Orthorhombic PrCoCd4 from first principles

The starting structure is that of CaRhIn4 (Pmma), with Ca replaced by Pr, Rh replaced by Co, and In replaced by Cd.

Method
VASP relaxed the atoms and the lattice in PBE, with PBE PAW potentials (Co, Cd, Pr_3), a 520 eV cutoff, Gaussian smearing of 0.1 eV and 4×3×3 k-points along the computed cell's own vectors. The spins are collinear and spin–orbit coupling is left out, so no moment has an orbital part. An atom's moment is the part within a sphere round it, so the atoms' moments needn't add up to the cell's. In a test, such moments on V to Ni lay typically 0.2 to 0.4 μB from measured ordered moments. In a test, a search of spin orders like the one below ended with antiparallel spins for three in four known antiferromagnets, and with parallel ones for seven in eight ferromagnets.

Computing times, on virtual CPUs of a shared server
Method | k-points | Work | Runs | Total CPU time
PBE (VASP) | 4×3×3 | 1 cell of 24 atoms, relaxed | 12 | 9.9 h
A total includes any relaxation, mostly from another method's geometry, and further runs for band edges, spin states, other properties or references, whose cells and meshes can differ.

The 4f electrons of Pr are frozen in the core, as in Pr³⁺, so no computed moment includes theirs. By Hund's rules the free ion has 3.2 μB, from spin and orbit together, and a crystal's field can lower that. The PBE formation energy is against the pure elements, each relaxed by the same method, and has no fitted corrections. In a test on known compounds, such values lay typically 0.05 eV per atom from measured enthalpies, and over 0.18 in one case of ten. It doesn't show whether the crystal is stable against other compounds.

Results
Net spin moment of the 24-atom cell, without the 4f electrons of Pr: PBE gives 0.00 μB
Formation energy: PBE gives −0.111 eV/atom
Volume: PBE gives 22.20 Å³ per atom

In PBE the state given has antiparallel spins that cancel, and no gap or one of under 0.1 eV. Its spins started with sizes of 2.5 μB on Co. The cell was doubled to hold this order. The crystal was first relaxed from a start with parallel spins, and two other patterns of signs were then tried at that geometry. The lower lay 3 meV per atom of Co below the first state, so it was relaxed in its turn and is the one given. The first had parallel spins, with a net moment of 1.85 μB for this cell. So small a difference leaves the true order open. The relaxation kept the symmetry of the atoms and their starting spins. Any distortions of under 0.02 Å were then averaged out.

Structure
The crystal is orthorhombic (Pmma). Its 24-atom cell in JSON:
{"lattice_angstrom": [[0.0, 0.0, 7.2706], [8.4112, 0.0, 0.0], [0.0, 8.7139, 0.0]], "species": ["Co", "Co", "Co", "Co", "Cd", "Cd", "Cd", "Cd", "Cd", "Cd", "Cd", "Cd", "Cd", "Cd", "Cd", "Cd", "Cd", "Cd", "Cd", "Cd", "Pr", "Pr", "Pr", "Pr"], "fractional": [[0.7804, 0.25, 0.0], [0.2196, 0.75, 0.0], [0.7804, 0.25, 0.5], [0.2196, 0.75, 0.5], [0.0, 0.0, 0.0], [0.0, 0.5, 0.0], [0.0529, 0.25, 0.25], [0.9471, 0.75, 0.25], [0.6943, 0.0595, 0.25], [0.3057, 0.9405, 0.25], [0.6943, 0.4405, 0.25], [0.3057, 0.5595, 0.25], [0.0, 0.0, 0.5], [0.0, 0.5, 0.5], [0.0529, 0.25, 0.75], [0.9471, 0.75, 0.75], [0.6943, 0.0595, 0.75], [0.3057, 0.9405, 0.75], [0.6943, 0.4405, 0.75], [0.3057, 0.5595, 0.75], [0.4107, 0.25, 0.0], [0.5893, 0.75, 0.0], [0.4107, 0.25, 0.5], [0.5893, 0.75, 0.5]]}

Spin moments in μB, without the 4f electrons of Pr, in the same order of atoms:
PBE: 0.57 −0.57 −0.57 0.57 0.00 0.00 0.00 0.00 0.00 0.00 0.00 0.00 0.00 0.00 0.00 0.00 0.00 0.00 0.00 0.00 −0.06 0.06 0.06 −0.06